Relaxed structures: Sc5AlN6

In Sc5AlN6, every Al atom was replaced by Ga or Y. Each began in the structure of Sc5AlN6, and the atoms and the lattice relaxed within its symmetry.

Sc5GaN6 (C2/m), relaxed in PBEsol:
{"group": "C2/m", "cell": {"a": 13.711, "b": 3.138, "c": 6.239, "beta": 103.16}, "sites": [["Ga", "2c", 0, 0, 0.5], ["N", "4i", 0.0001, 0.5, 0.256], ["N", "4i", 0.1655, 0, 0.0825], ["N", "4i", 0.1668, 0, 0.5835], ["Sc", "2a", 0, 0, 0], ["Sc", "4i", 0.1656, 0.5, 0.335], ["Sc", "4i", 0.1656, 0.5, 0.8305]]}
